Tetragonal Ir2PdAl3 from first principles

Ir2PdAl3 was derived from Ir2PdGa3 (P4/mmm) by replacing Ga by Al.

We optimised the atoms and lattice with plane-wave r2SCAN in our DFT code, keeping the symmetry. For comparison we relaxed it with PBEsol (our DFT code).

Computing times, on virtual CPUs of a shared AMD EPYC server
Method | k-points | One run
r2SCAN (our DFT code) | 14×14×4 | 47 s on 1 CPU
PBEsol (our DFT code) | 14×14×4 | 29 s on 1 CPU
r2SCAN+SOC (our DFT code) | 14×14×4 | 77 s on 1 CPU
HSE06 (our DFT code) | 11×11×3 | 40 s on 4 CPUs
HSE12+SOC (our DFT code) | 11×11×3 | 75 s on 12 CPUs
One run is the wall time to compute the 6-atom cell from scratch, at fixed geometry with those k-points, plus any analysis of its bands, orbitals and charges, which differs between methods.

The plasma energy is the unscreened one, from the bands' slopes on the Fermi surface, which was sampled on a fine grid of its own, and not on the k-mesh. It is not the plasmon's energy, which is shifted by transitions between bands. Among metals that have been measured, Drude fits to optical data mostly come within 10% of such values for simple and noble metals. They are up to about 40% lower for transition metals and their compounds, and lower still for strongly correlated ones. The mean over directions is a root mean square. Spin-orbit coupling can matter with Ir: in tests on metals with 5d elements, it lowered the plasma energy by 5% typically and 17% at most. The resistivity is only the part that phonons cause in a perfect, ordered crystal, by the Boltzmann equation with harmonic phonons and no thermal expansion. In tests, half of 74 compounds measured 1.1 to 2 times r2SCAN's value, or 1.2 to 2.1 times PBEsol's, in part from their defects. A quarter measured more, carbides often several times as much, and a few about a third less than was computed. Spin-orbit coupling is left out, and can matter with Ir: in tests with Ta, W, Re, Ir and Pt, leaving it out put the resistivity 4 to 36% low. The mean over directions is the inverse of the mean conductivity, and is near a polycrystal's value.

Tetragonal, P4/mmm (No. 123), with a = 2.928 Å, c = 9.611 Å
Al 1d (1/2, 1/2, 1/2), 2h (1/2, 1/2, 0.175)
Pd 1a (0, 0, 0)
Ir 2g (0, 0, 0.337)

At 0 K, r2SCAN finds no imaginary vibration in a supercell of 192 atoms.

Method | Formation energy (eV/atom) | Volume per atom (Å³) | Resistivity from phonons at 300 K (mean over directions), in μΩ cm | Drude plasma energy (mean over directions), in eV
r2SCAN | −0.989 | 13.73 | 5.99 | 5.27
PBEsol | −0.916 | 13.65 | 6.67 | 5.17

It has no band gap in r2SCAN. It has none in HSE06 or HSE12+SOC either. MS-PBEl in the program VASP has no result, as its relaxation didn't settle in 14 steps.